Orthorhombic WMoRuNi from first principles

The starting structure is a calculated one from the Alexandria database (agm005214060).

The geometry is from r2SCAN (our DFT code, 500 eV cutoff) under symmetry constraints. Values from the hybrid HSE06 (our DFT code) follow a separate relaxation.

Computing times, on virtual CPUs of a shared Intel Xeon server
Method | k-points | One run
r2SCAN (our DFT code) | 9×9×9 | 43 s on 1 CPU
SCAN (VASP) | 9×9×9 | not given
HISS (our DFT code) | 7×7×7 | 64 s on 2 CPUs
HSE06 (our DFT code) | 7×7×7 | 68 s on 2 CPUs
One run is the wall time to compute the 4-atom cell from scratch, at fixed geometry with those k-points, plus any analysis of its bands, orbitals and charges, which differs between methods.

The properties listed below are for a state with no moment on Ni. The plasma energy is the unscreened one, from the bands' slopes on the Fermi surface, which was sampled on a fine grid of its own, and not on the k-mesh. It is not the plasmon's energy, which is shifted by transitions between bands. Among metals that have been measured, Drude fits to optical data mostly come within 10% of such values for simple and noble metals. They are up to about 40% lower for transition metals and their compounds, and lower still for strongly correlated ones. The mean over directions is a root mean square. Spin-orbit coupling can matter with W: in tests on metals with 5d elements, it lowered the plasma energy by 5% typically and 17% at most. The resistivity is only the part that phonons cause in a perfect, ordered crystal, by the Boltzmann equation with harmonic phonons and no thermal expansion. In tests, half of 74 compounds measured 1.1 to 2 times r2SCAN's value, or 1.2 to 2.1 times PBEsol's, in part from their defects. A quarter measured more, carbides often several times as much, and a few about a third less than was computed. Spin-orbit coupling is left out, and can matter with W: in tests with Ta, W, Re, Ir and Pt, leaving it out put the resistivity 4 to 36% low. The mean over directions is the inverse of the mean conductivity, and is near a polycrystal's value. HSE06 tends to make a metal's bands too wide and its moments too large, so a GGA is often nearer to measurement.

The crystal is orthorhombic (Pmmm). Its primitive cell in extended XYZ format, in Å:
4
Lattice="3.7981 0 0 0 3.8047 0 0 0 3.82" pbc="T T T"
Ni 0 1.902 1.91
Mo 1.899 1.902 0
Ru 1.899 0 1.91
W 0 0 0

At 0 K, r2SCAN finds no imaginary vibration in a supercell of 256 atoms.

Property | Method and value
Formation energy (eV/atom) | r2SCAN gives 0.013, HSE06 gives 0.040
Volume per atom (Å³) | r2SCAN gives 13.80, HSE06 gives 13.62
Resistivity from phonons at 300 K (mean over directions), in μΩ cm | r2SCAN gives 13.7
Drude plasma energy (mean over directions), in eV | r2SCAN gives 6.10

It has no band gap in r2SCAN. It has none in HISS or HSE06 either.